Relaxed structures: HfGeO4

Films of HfGeO4 with (010) faces were cut to different thicknesses. Each has the bulk's composition, and bare surfaces. Indices refer to the conventional cell of the ordered crystal (Cmmm). The in-plane lattice was held at the bulk's, and all atoms relaxed.

The (010) surface of HfGeO4 (Cmmm), 6.7 Å film, relaxed in PBE (Quantum ESPRESSO):
12
Lattice="3.0814 0 0 0 6.5702 0 0 0 18.828" pbc="T T F"
O 1.541 3.285 6.34
Ge 0 3.285 7.36
O 0 1.318 7.598
O 0 5.252 7.598
Hf 1.541 0 8.014
O 1.541 3.285 8.87
O 1.541 0 9.958
Hf 1.541 3.285 10.814
O 0 1.967 11.23
O 0 4.603 11.23
Ge 0 0 11.468
O 1.541 0 12.488

The (010) surface of HfGeO4 (Cmmm), 10.0 Å film, relaxed in PBE (Quantum ESPRESSO):
18
Lattice="3.0814 0 0 0 6.5702 0 0 0 22.1778" pbc="T T F"
O 1.541 3.285 6.469
Ge 0 3.285 7.527
O 0 1.298 7.573
O 0 5.273 7.573
Hf 1.541 0 7.869
O 1.541 3.285 8.987
O 1.541 0 9.861
Ge 0 0 11.089
O 0 1.87 11.089
Hf 1.541 3.285 11.089
O 0 4.7 11.089
O 1.541 0 12.316
O 1.541 3.285 13.191
Hf 1.541 0 14.309
O 0 1.298 14.605
O 0 5.273 14.605
Ge 0 3.285 14.651
O 1.541 3.285 15.709

The (010) surface of HfGeO4 (Cmmm), 13.4 Å film, relaxed in PBE (Quantum ESPRESSO):
24
Lattice="3.0814 0 0 0 6.5702 0 0 0 25.5277" pbc="T T F"
O 1.541 3.285 6.358
Ge 0 3.285 7.398
O 0 1.304 7.559
O 0 5.267 7.559
Hf 1.541 0 7.932
O 1.541 3.285 8.878
O 1.541 0 9.906
Hf 1.541 3.285 10.892
O 0 1.904 11.076
O 0 4.666 11.076
Ge 0 0 11.244
O 1.541 0 12.392
O 1.541 3.285 13.136
Ge 0 3.285 14.283
O 0 1.381 14.451
O 0 5.189 14.451
Hf 1.541 0 14.635
O 1.541 3.285 15.621
O 1.541 0 16.65
Hf 1.541 3.285 17.596
O 0 1.981 17.968
O 0 4.589 17.968
Ge 0 0 18.129
O 1.541 0 19.169
